Relaxed structures: MgPt3

The amount of Ag in MgPt3 was varied, by putting it in place of one Pt atom (next to 4 Mg and 8 Pt) in cells of 48, 32 and 16 atoms. In each cell the atoms and the lattice relaxed.

MgPt3 (Cmmm), relaxed in LDA (VASP):
{"group": "Cmmm", "cell": {"a": 5.568, "b": 7.593, "c": 2.799}, "sites": [["Mg", "2a", 0, 0, 0], ["Pt", "2b", 0, 0.5, 0], ["Pt", "4f", 0.25, 0.25, 0.5]]}

MgPt3 (Cmmm), relaxed in HISS (our DFT code):
{"group": "Cmmm", "cell": {"a": 5.59, "b": 7.544, "c": 2.854}, "sites": [["Mg", "2a", 0, 0, 0], ["Pt", "2b", 0, 0.5, 0], ["Pt", "4f", 0.25, 0.25, 0.5]]}

Ag substituting for Pt (next to 4 Mg and 8 Pt) in MgPt3 (Cmmm), 2.78% Ag, relaxed in r2SCAN (our DFT code):
{"group": "C2/m", "cell": {"a": 11.261, "b": 17.128, "c": 9.469, "beta": 126.45}, "sites": [["Ag", "2b", 0, 0.5, 0], ["Mg", "8j", 0.0002, 0.0833, 0.2509], ["Mg", "8j", 0.0003, 0.4155, 0.2537], ["Mg", "8j", 0.0007, 0.2497, 0.7514], ["Pt", "2a", 0, 0, 0], ["Pt", "2c", 0, 0, 0.5], ["Pt", "2d", 0, 0.5, 0.5], ["Pt", "4g", 0, 0.1658, 0], ["Pt", "4g", 0, 0.3327, 0], ["Pt", "4h", 0, 0.1681, 0.5], ["Pt", "4h", 0, 0.3332, 0.5], ["Pt", "4i", 0.2486, 0.5, 0.998], ["Pt", "4i", 0.2493, 0.5, 0.498], ["Pt", "8j", 0.249, 0.084, 0.7494], ["Pt", "8j", 0.2494, 0.0832, 0.2504], ["Pt", "8j", 0.2495, 0.2497, 0.249], ["Pt", "8j", 0.2495, 0.3339, 0.9998], ["Pt", "8j", 0.2497, 0.1671, 0.4999]]}

Ag substituting for Pt (next to 4 Mg and 8 Pt) in MgPt3 (Cmmm), 2.78% Ag, relaxed in PBEsol (our DFT code):
{"group": "C2/m", "cell": {"a": 11.217, "b": 16.948, "c": 9.454, "beta": 126.34}, "sites": [["Ag", "2b", 0, 0.5, 0], ["Mg", "8j", 0.0002, 0.0833, 0.2507], ["Mg", "8j", 0.0003, 0.4156, 0.2528], ["Mg", "8j", 0.0005, 0.2497, 0.751], ["Pt", "2a", 0, 0, 0], ["Pt", "2c", 0, 0, 0.5], ["Pt", "2d", 0, 0.5, 0.5], ["Pt", "4g", 0, 0.1659, 0], ["Pt", "4g", 0, 0.3324, 0], ["Pt", "4h", 0, 0.1678, 0.5], ["Pt", "4h", 0, 0.3333, 0.5], ["Pt", "4i", 0.2491, 0.5, 0.9985], ["Pt", "4i", 0.2494, 0.5, 0.4984], ["Pt", "8j", 0.249, 0.084, 0.7494], ["Pt", "8j", 0.2496, 0.3338, 0.9999], ["Pt", "8j", 0.2496, 0.0832, 0.2503], ["Pt", "8j", 0.2497, 0.2497, 0.2494], ["Pt", "8j", 0.2498, 0.167, 0.4999]]}

Ag substituting for Pt (next to 4 Mg and 8 Pt) in MgPt3 (Cmmm), 2.78% Ag, relaxed in HSE06 (our DFT code):
{"group": "C2/m", "cell": {"a": 11.26, "b": 17.147, "c": 9.428, "beta": 126.6}, "sites": [["Ag", "2b", 0, 0.5, 0], ["Mg", "8j", 0.0001, 0.0833, 0.2508], ["Mg", "8j", 0.0004, 0.4154, 0.2538], ["Mg", "8j", 0.0008, 0.2497, 0.7517], ["Pt", "2a", 0, 0, 0], ["Pt", "2c", 0, 0, 0.5], ["Pt", "2d", 0, 0.5, 0.5], ["Pt", "4g", 0, 0.166, 0], ["Pt", "4g", 0, 0.333, 0], ["Pt", "4h", 0, 0.1685, 0.5], ["Pt", "4h", 0, 0.3335, 0.5], ["Pt", "4i", 0.2485, 0.5, 0.9978], ["Pt", "4i", 0.2494, 0.5, 0.4982], ["Pt", "8j", 0.2487, 0.084, 0.7491], ["Pt", "8j", 0.249, 0.0832, 0.25], ["Pt", "8j", 0.2492, 0.2498, 0.2487], ["Pt", "8j", 0.2495, 0.334, 0.9998], ["Pt", "8j", 0.2497, 0.1672, 0.4998]]}

Ag substituting for Pt (next to 4 Mg and 8 Pt) in MgPt3 (Cmmm), 2.78% Ag, relaxed in HISS (our DFT code):
{"group": "C2/m", "cell": {"a": 11.22, "b": 17.167, "c": 9.383, "beta": 126.66}, "sites": [["Ag", "2d", 0, 0.5, 0.5], ["Mg", "8j", 0.0003, 0.0834, 0.7511], ["Mg", "8j", 0.0003, 0.4154, 0.7539], ["Mg", "8j", 0.001, 0.2498, 0.252], ["Pt", "2a", 0, 0, 0], ["Pt", "2b", 0, 0.5, 0], ["Pt", "2c", 0, 0, 0.5], ["Pt", "4g", 0, 0.169, 0], ["Pt", "4g", 0, 0.3337, 0], ["Pt", "4h", 0, 0.1661, 0.5], ["Pt", "4h", 0, 0.3332, 0.5], ["Pt", "4i", 0.2486, 0.5, 0.4981], ["Pt", "4i", 0.2493, 0.5, 0.998], ["Pt", "8j", 0.2484, 0.0841, 0.249], ["Pt", "8j", 0.2487, 0.083, 0.7497], ["Pt", "8j", 0.249, 0.2496, 0.7484], ["Pt", "8j", 0.2496, 0.334, 0.4999], ["Pt", "8j", 0.2497, 0.1672, 0.9999]]}

Ag substituting for Pt (next to 4 Mg and 8 Pt) in MgPt3 (Cmmm), 4.17% Ag, relaxed in r2SCAN (our DFT code):
{"group": "C2/m", "cell": {"a": 11.269, "b": 11.452, "c": 9.46, "beta": 126.52}, "sites": [["Ag", "2b", 0, 0.5, 0], ["Mg", "8j", 0.0001, 0.1246, 0.2502], ["Mg", "8j", 0.0002, 0.3732, 0.7473], ["Pt", "2a", 0, 0, 0], ["Pt", "2c", 0, 0, 0.5], ["Pt", "2d", 0, 0.5, 0.5], ["Pt", "4e", 0.25, 0.25, 0], ["Pt", "4f", 0.25, 0.25, 0.5], ["Pt", "4g", 0, 0.249, 0], ["Pt", "4h", 0, 0.2512, 0.5], ["Pt", "4i", 0.2487, 0.5, 0.9979], ["Pt", "4i", 0.249, 0.5, 0.4975], ["Pt", "8j", 0.2491, 0.126, 0.7499], ["Pt", "8j", 0.2491, 0.1247, 0.25]]}

Ag substituting for Pt (next to 4 Mg and 8 Pt) in MgPt3 (Cmmm), 4.17% Ag, relaxed in PBEsol (our DFT code):
{"group": "C2/m", "cell": {"a": 11.224, "b": 11.323, "c": 9.447, "beta": 126.37}, "sites": [["Ag", "2b", 0, 0.5, 0], ["Mg", "8j", 0.0001, 0.1247, 0.2503], ["Mg", "8j", 0.0001, 0.3735, 0.748], ["Pt", "2a", 0, 0, 0], ["Pt", "2c", 0, 0, 0.5], ["Pt", "2d", 0, 0.5, 0.5], ["Pt", "4e", 0.25, 0.25, 0], ["Pt", "4f", 0.25, 0.25, 0.5], ["Pt", "4g", 0, 0.2487, 0], ["Pt", "4h", 0, 0.251, 0.5], ["Pt", "4i", 0.2491, 0.5, 0.9984], ["Pt", "4i", 0.2492, 0.5, 0.498], ["Pt", "8j", 0.2491, 0.126, 0.7498], ["Pt", "8j", 0.2495, 0.1247, 0.2502]]}

Ag substituting for Pt (next to 4 Mg and 8 Pt) in MgPt3 (Cmmm), 4.17% Ag, relaxed in HSE06 (our DFT code):
{"group": "C2/m", "cell": {"a": 11.274, "b": 11.484, "c": 9.406, "beta": 126.71}, "sites": [["Ag", "2b", 0, 0.5, 0], ["Mg", "8j", 0, 0.1246, 0.2502], ["Mg", "8j", 0.0002, 0.3731, 0.7472], ["Pt", "2a", 0, 0, 0], ["Pt", "2c", 0, 0, 0.5], ["Pt", "2d", 0, 0.5, 0.5], ["Pt", "4e", 0.25, 0.25, 0], ["Pt", "4f", 0.25, 0.25, 0.5], ["Pt", "4g", 0, 0.2493, 0], ["Pt", "4h", 0, 0.2516, 0.5], ["Pt", "4i", 0.2485, 0.5, 0.9977], ["Pt", "4i", 0.249, 0.5, 0.4976], ["Pt", "8j", 0.2488, 0.1247, 0.2496], ["Pt", "8j", 0.2488, 0.1261, 0.7499]]}

Ag substituting for Pt (next to 4 Mg and 8 Pt) in MgPt3 (Cmmm), 4.17% Ag, relaxed in HISS (our DFT code):
{"group": "C2/m", "cell": {"a": 11.235, "b": 11.484, "c": 9.366, "beta": 126.69}, "sites": [["Ag", "2b", 0, 0.5, 0], ["Mg", "8j", 0, 0.1247, 0.2502], ["Mg", "8j", 0.0002, 0.3731, 0.7471], ["Pt", "2a", 0, 0, 0], ["Pt", "2c", 0, 0, 0.5], ["Pt", "2d", 0, 0.5, 0.5], ["Pt", "4e", 0.25, 0.25, 0], ["Pt", "4f", 0.25, 0.25, 0.5], ["Pt", "4g", 0, 0.2495, 0], ["Pt", "4h", 0, 0.2518, 0.5], ["Pt", "4i", 0.2485, 0.5, 0.9976], ["Pt", "4i", 0.249, 0.5, 0.4977], ["Pt", "8j", 0.2485, 0.1247, 0.2493], ["Pt", "8j", 0.2488, 0.1261, 0.75]]}

Ag substituting for Pt (next to 4 Mg and 8 Pt) in MgPt3 (Cmmm), 8.33% Ag, relaxed in r2SCAN (our DFT code):
{"group": "C2/m", "cell": {"a": 11.302, "b": 5.713, "c": 9.498, "beta": 126.51}, "sites": [["Ag", "2d", 0, 0.5, 0.5], ["Mg", "8j", 0.0001, 0.2473, 0.7534], ["Pt", "2a", 0, 0, 0], ["Pt", "2b", 0, 0.5, 0], ["Pt", "2c", 0, 0, 0.5], ["Pt", "4i", 0.2488, 0.5, 0.9976], ["Pt", "4i", 0.2498, 0.5, 0.4984], ["Pt", "8j", 0.2497, 0.2522, 0.2494]]}

Ag substituting for Pt (next to 4 Mg and 8 Pt) in MgPt3 (Cmmm), 8.33% Ag, relaxed in PBEsol (our DFT code):
{"group": "C2/m", "cell": {"a": 11.25, "b": 5.655, "c": 9.474, "beta": 126.34}, "sites": [["Ag", "2d", 0, 0.5, 0.5], ["Mg", "8j", 0.0002, 0.2477, 0.7527], ["Pt", "2a", 0, 0, 0], ["Pt", "2b", 0, 0.5, 0], ["Pt", "2c", 0, 0, 0.5], ["Pt", "4i", 0.2491, 0.5, 0.9982], ["Pt", "4i", 0.2499, 0, 0.5013], ["Pt", "8j", 0.2493, 0.2518, 0.2492]]}

Ag substituting for Pt (next to 4 Mg and 8 Pt) in MgPt3 (Cmmm), 8.33% Ag, relaxed in LDA (VASP):
{"group": "C2/m", "cell": {"a": 11.175, "b": 5.625, "c": 9.42, "beta": 126.34}, "sites": [["Ag", "2d", 0, 0.5, 0.5], ["Mg", "8j", 0.0001, 0.2477, 0.7525], ["Pt", "2a", 0, 0, 0], ["Pt", "2b", 0, 0.5, 0], ["Pt", "2c", 0, 0, 0.5], ["Pt", "4i", 0.2491, 0.5, 0.9982], ["Pt", "4i", 0.2498, 0.5, 0.4986], ["Pt", "8j", 0.2496, 0.2516, 0.2494]]}

Ag substituting for Pt (next to 4 Mg and 8 Pt) in MgPt3 (Cmmm), 8.33% Ag, relaxed in HSE06 (our DFT code):
{"group": "C2/m", "cell": {"a": 11.321, "b": 5.703, "c": 9.471, "beta": 126.6}, "sites": [["Ag", "2d", 0, 0.5, 0.5], ["Mg", "8j", 0.0001, 0.2472, 0.7538], ["Pt", "2a", 0, 0, 0], ["Pt", "2b", 0, 0.5, 0], ["Pt", "2c", 0, 0, 0.5], ["Pt", "4i", 0.2489, 0.5, 0.9978], ["Pt", "4i", 0.2497, 0.5, 0.4983], ["Pt", "8j", 0.2497, 0.2523, 0.2495]]}

Ag substituting for Pt (next to 4 Mg and 8 Pt) in MgPt3 (Cmmm), 8.33% Ag, relaxed in HISS (our DFT code):
{"group": "C2/m", "cell": {"a": 11.298, "b": 5.691, "c": 9.442, "beta": 126.59}, "sites": [["Ag", "2b", 0, 0.5, 0], ["Mg", "8j", 0.0001, 0.2472, 0.254], ["Pt", "2a", 0, 0, 0], ["Pt", "2c", 0, 0, 0.5], ["Pt", "2d", 0, 0.5, 0.5], ["Pt", "4i", 0.2489, 0.5, 0.4978], ["Pt", "4i", 0.2495, 0.5, 0.9981], ["Pt", "8j", 0.2498, 0.2524, 0.7497]]}
